Relaxed structures: Sn2S3Se

In a sheet of Sn2S3Se, every Sn atom was replaced by Ge, Zr or Hf. Each began in the structure of Sn2S3Se, and the atoms and the in-plane lattice relaxed within its symmetry.

A sheet of Zr2S3Se, held on the lattice of Sn2S3Se, relaxed in PBEsol (VASP):
6
Lattice="3.6861 0 0 0 6.376 0 0 0 16.1033" pbc="T T F"
S 1.843 0.519 6.541
S 0 3.725 6.551
Zr 0 5.856 7.948
Zr 1.843 2.641 7.963
S 0 1.596 9.387
Se 1.843 4.777 9.585
